Relaxed structures: LaSO

Films of LaSO with (110) faces were cut to different thicknesses. Each has the bulk's composition, and bare surfaces. The in-plane lattice was held at the bulk's, and all atoms relaxed.

The (110) surface of LaSO (Cmce), 5.4 Å film, relaxed in PBEsol (VASP):
12
Lattice="5.8632 0 0 0 7.1986 0 0 0 17.4028" pbc="T T F"
S 3.809 6.234 6.504
La 5.816 4.036 6.802
O 1.299 2.483 7.495
O 4.442 2.564 7.454
S 2.305 5.747 7.89
La 5.782 0.772 8.296
La 2.85 2.84 9.107
S 5.237 5.064 9.513
O 1.51 1.048 9.949
O 4.23 1.129 9.908
La 2.885 6.775 10.601
S 0.877 4.577 10.899

The (110) surface of LaSO (Cmce), 8.0 Å film, relaxed in PBEsol (VASP):
18
Lattice="5.8632 0 0 0 7.1986 0 0 0 20.0849" pbc="T T F"
S 3.802 6.126 6.604
La 0.023 4.007 6.744
O 4.5 2.53 7.448
O 1.362 2.477 7.506
S 2.183 5.776 7.905
La 5.836 0.775 8.249
La 2.94 2.887 9.13
S 5.194 5.154 9.309
O 4.396 1.22 10.013
O 1.467 1.196 10.072
S 0.669 4.461 10.775
La 2.924 6.728 10.954
La 0.028 1.641 11.836
S 3.68 3.839 12.18
O 1.363 7.085 12.637
O 4.501 7.138 12.579
La 5.84 5.609 13.341
S 2.061 3.49 13.481

The (110) surface of LaSO (Cmce), 10.7 Å film, relaxed in PBEsol (VASP):
24
Lattice="5.8632 0 0 0 7.1986 0 0 0 22.7669" pbc="T T F"
S 3.796 6.164 6.547
La 5.86 4.019 6.767
O 1.333 2.472 7.504
O 4.481 2.535 7.456
S 2.223 5.784 7.896
La 5.813 0.773 8.252
La 2.906 2.886 9.129
S 5.171 5.141 9.366
O 4.37 1.211 10.024
O 1.43 1.186 10.081
S 0.758 4.501 10.744
La 2.902 6.74 10.895
La 5.833 1.68 11.872
S 3.689 3.918 12.022
O 1.438 0.01 12.743
O 4.361 0.035 12.685
S 2.24 3.278 13.401
La 5.838 5.533 13.638
La 2.881 0.448 14.514
S 5.154 2.635 14.871
O 1.55 5.884 15.311
O 4.265 5.948 15.262
La 2.928 4.401 15.999
S 0.865 2.255 16.22
